Relaxed structures: MgSnO2

One point defect at a time was put into MgSnO2: O vacancy (site 5 of 6); Mg vacancy (site 2 of 3); Mg-on-Sn antisite (site 1 of 3). The perfect cell has 24 atoms. Its lattice was held, and the atoms relaxed.

MgSnO2 (Pm), relaxed in rev-vdW-DF2 (VASP):
{"group": "Pm", "cell": {"a": 6.587, "b": 4.092, "c": 7.113, "beta": 102.6}, "sites": [["Mg", "1a", 0.1845, 0, 0.8844], ["Mg", "1a", 0.643, 0, 0.6307], ["Mg", "1b", 0.8573, 0.5, 0.8668], ["O", "1a", 0.3623, 0, 0.6952], ["O", "1a", 0.6974, 0, 0.3558], ["O", "1a", 0.8735, 0, 0.8692], ["O", "1b", 0.1674, 0.5, 0.8617], ["O", "1b", 0.624, 0.5, 0.6134], ["O", "1b", 0.8163, 0.5, 0.1403], ["Sn", "1a", 0.9609, 0, 0.2237], ["Sn", "1b", 0.2615, 0.5, 0.5901], ["Sn", "1b", 0.5519, 0.5, 0.2687]]}

MgSnO2 (Pm), relaxed in LDA (CP2K):
{"group": "Pm", "cell": {"a": 6.411, "b": 4.05, "c": 7.06, "beta": 102.6}, "sites": [["Mg", "1a", 0.1937, 0, 0.8922], ["Mg", "1a", 0.6445, 0, 0.6274], ["Mg", "1b", 0.855, 0.5, 0.87], ["O", "1a", 0.3558, 0, 0.6867], ["O", "1a", 0.696, 0, 0.3518], ["O", "1a", 0.8726, 0, 0.873], ["O", "1b", 0.1718, 0.5, 0.86], ["O", "1b", 0.6213, 0.5, 0.6096], ["O", "1b", 0.8186, 0.5, 0.1453], ["Sn", "1a", 0.9651, 0, 0.2264], ["Sn", "1b", 0.2551, 0.5, 0.5882], ["Sn", "1b", 0.5506, 0.5, 0.2694]]}

A neutral O vacancy (site 5 of 6) in MgSnO2 (Pm), 24-atom cell, relaxed in rev-vdW-DF2 (VASP):
23
Lattice="-6.583 4.0923 0.239 6.583 4.0923 -0.239 1.2989 4.0923 -6.9936" pbc="T T T"
O -0.173 6.139 -6.189
O -0.145 10.231 -5.811
Sn 0.687 4.191 -5.363
Sn -2.129 6.138 -5.356
Sn 0.687 8.086 -5.363
Sn 4.518 6.138 -5.081
O -1.301 4.302 -4.491
O -1.301 7.975 -4.491
O 5.063 6.138 -3.01
Sn 1.781 6.138 -2.852
Sn -4.194 6.138 -2.72
Mg -1.832 4.096 -2.5
Mg -1.832 8.181 -2.5
O -2.126 6.138 -2.296
O 2.799 4.277 -2.247
O -3.784 3.907 -2.008
Mg -0.611 2.046 -1.002
O 1.434 2.046 -1.019
O -0.525 4.14 -0.887
O -0.525 8.137 -0.887
Mg 1.475 4.026 -0.815
Mg -0.899 6.138 -0.745
Mg -5.108 4.159 -0.576

A neutral O vacancy (site 5 of 6) in MgSnO2 (Pm), 24-atom cell, relaxed in LDA (CP2K):
23
Lattice="-6.406 4.0498 0.2463 6.406 4.0498 -0.2463 1.2736 4.0498 -6.9438" pbc="T T T"
O -0.175 6.075 -6.117
O -0.148 10.124 -5.728
Sn 0.672 4.157 -5.312
Sn -2.123 6.075 -5.331
Sn 0.672 7.992 -5.312
Sn 4.379 6.075 -5.041
O -1.296 4.255 -4.495
O -1.296 7.895 -4.495
O 4.956 6.075 -3.018
Sn 1.748 6.075 -2.885
Sn -4.092 6.075 -2.714
Mg -1.746 4.065 -2.5
Mg -1.746 8.085 -2.5
O 2.716 4.252 -2.279
O -2.072 6.075 -2.279
O 2.716 7.898 -2.279
O 1.428 2.025 -1.061
Mg -0.604 2.025 -0.972
Mg 1.506 3.989 -0.754
O -0.505 4.101 -0.831
O -0.505 8.049 -0.831
Mg -0.905 6.075 -0.699
Mg -4.9 4.111 -0.507

A neutral Mg vacancy (site 2 of 3) in MgSnO2 (Pm), 24-atom cell, relaxed in rev-vdW-DF2 (VASP):
23
Lattice="-6.583 4.0923 0.239 6.583 4.0923 -0.239 1.2989 4.0923 -6.9936" pbc="T T T"
O -0.285 6.023 -6.066
O -0.116 10.321 -5.909
Sn 0.695 8.105 -5.558
Sn 0.646 4.144 -5.398
Sn -2.186 6.101 -5.161
Sn 4.514 6.158 -5.241
O -1.26 8.123 -4.568
O -1.275 4.145 -4.387
Sn 2.153 6.036 -2.882
O 2.821 4.011 -2.816
O 4.559 6.141 -2.816
Mg -1.72 8.194 -2.617
Mg -1.913 4.088 -2.465
O -1.902 6.151 -2.322
O -3.938 4.293 -2.193
Sn -3.903 6.286 -1.918
Mg -0.761 2.072 -0.894
O 1.473 6.224 -0.922
O -0.624 8.193 -0.943
O 1.303 1.983 -0.772
Mg -0.576 6.07 -0.78
Mg -5.249 4.077 -0.657
O -0.925 4.072 -0.72

A neutral Mg-on-Sn antisite (site 1 of 3) in MgSnO2 (Pm), 24-atom cell, relaxed in rev-vdW-DF2 (VASP):
24
Lattice="-6.583 4.0923 0.239 6.583 4.0923 -0.239 1.2989 4.0923 -6.9936" pbc="T T T"
O -0.043 6.156 -5.931
O -0.043 10.213 -5.931
Mg 0.066 8.185 -5.844
Sn 0.852 4.092 -5.385
Sn 4.627 6.243 -5.212
Sn -1.956 6.034 -4.973
O -1.421 8.185 -4.54
O -0.941 4.092 -4.28
Sn 2.278 6.168 -2.931
O 4.638 6.149 -2.828
Sn -4.305 6.109 -2.692
O -1.945 6.128 -2.589
Mg -1.875 8.185 -2.547
Mg -1.807 4.092 -2.428
O 2.771 4.092 -2.267
O -3.741 4.092 -1.913
O 1.311 2.051 -1.005
O 1.311 6.133 -1.005
Mg -0.729 2.01 -0.871
Mg 1.393 4.092 -0.871
Mg -0.729 6.175 -0.871
O -0.638 8.185 -0.927
O -0.636 4.092 -0.782
Mg -5.199 4.092 -0.599

A neutral Mg-on-Sn antisite (site 1 of 3) in MgSnO2 (Pm), 24-atom cell, relaxed in r2SCAN+D3(BJ) (VASP):
24
Lattice="-6.4972 4.032 0.2156 6.4972 4.032 -0.2156 1.2597 4.032 -6.9248" pbc="T T T"
O -0.056 6.052 -5.868
O -0.056 10.077 -5.868
Mg 0.08 8.064 -5.765
Sn 0.838 4.032 -5.344
Sn 4.559 6.157 -5.134
Sn -1.939 5.939 -4.918
O -1.417 8.064 -4.504
O -0.923 4.032 -4.24
Sn 2.23 6.082 -2.902
O 4.558 6.059 -2.807
Sn -4.267 6.014 -2.687
O -1.939 6.037 -2.591
Mg -1.858 8.064 -2.531
Mg -1.788 4.032 -2.411
O 2.719 4.032 -2.256
O -3.704 4.032 -1.911
O 1.285 2.022 -1.012
O 1.285 6.042 -1.012
Mg -0.729 1.984 -0.867
Mg -0.729 6.081 -0.867
O -0.653 8.064 -0.916
O -0.64 4.032 -0.772
Mg 1.384 4.032 -0.838
Mg -5.132 4.032 -0.581

A neutral Mg-on-Sn antisite (site 1 of 3) in MgSnO2 (Pm), 24-atom cell, relaxed in LDA (CP2K):
24
Lattice="-6.406 4.0498 0.2463 6.406 4.0498 -0.2463 1.2736 4.0498 -6.9438" pbc="T T T"
O -0.042 6.081 -5.866
O -0.042 10.118 -5.866
Mg 0.135 8.1 -5.75
Sn 0.852 4.05 -5.319
Sn 4.489 6.177 -5.185
Sn -1.917 5.973 -4.939
O -1.407 8.1 -4.531
O -0.932 4.05 -4.282
Sn 2.185 6.09 -2.917
O 4.502 6.086 -2.842
Sn -4.221 6.06 -2.671
O -1.904 6.064 -2.595
Mg -1.803 8.1 -2.548
Mg -1.746 4.05 -2.428
O 2.684 4.05 -2.285
O -3.681 4.05 -1.978
O 1.315 2.03 -1.001
O 1.315 6.07 -1.001
O -0.618 8.1 -0.911
Mg -0.72 1.987 -0.848
O -0.614 4.05 -0.752
Mg 1.42 4.05 -0.798
Mg -0.72 6.113 -0.848
Mg -5.011 4.05 -0.539
